Relaxed structures: SnSiGe2

In SnSiGe2, every Sn atom was replaced by C or Pb. Each began in the structure of SnSiGe2, and the atoms and the lattice relaxed within its symmetry.

CSiGe2 (R3m), relaxed in PBE (VASP):
{"group": "R3m", "cell": {"a": 3.61, "c": 18.098}, "sites": [["C", "3a", 0, 0, 0.6266], ["Ge", "3a", 0, 0, 0.2597], ["Ge", "3a", 0, 0, 0.7378], ["Si", "3a", 0, 0, 0.1259]]}
